Hexagonal MoPtS4 from first principles

This crystal was modelled from MoReS4 (P-6m2; itself made from MoS2 by substitution) by replacing Re by Pt.

Structure relaxed by PBE+D3(BJ) in the program VASP.

Computing times, on virtual CPUs of a shared server
Method | k-points | One run
PBE+D3(BJ) (VASP) | 14×14×3 | 87 s on 1 CPU
revTPSS (VASP) | 14×14×3 | 7.4 min on 1 CPU
One run is the wall time to compute the 6-atom cell from scratch, at fixed geometry with those k-points, plus any analysis of its bands, orbitals and charges, which differs between methods.

The density of states is a broadened average over interpolated bands, and can be 20% or more from the value at the Fermi level itself. The formation energy's elemental references include the S8 molecule.

The crystal is hexagonal (P-6m2). Its primitive cell in extended XYZ format, in Å:
6
Lattice="3.2466 0 0 -1.6233 2.8116 0 0 0 11.7964" pbc="T T T"
S 1.623 0.937 4.376
S 0 1.874 1.535
S 1.623 0.937 7.42
S 0 1.874 10.262
Mo 1.623 0.937 0
Pt 0 1.874 5.898

Method | Formation energy (eV/atom) | Volume per atom (Å³) | Density of states at E_F (states/eV per atom)
PBE+D3(BJ) | −0.385 | 17.95 | 0.53

It has no band gap in PBE+D3(BJ), and the states at the Fermi level are mainly S p and Pt d.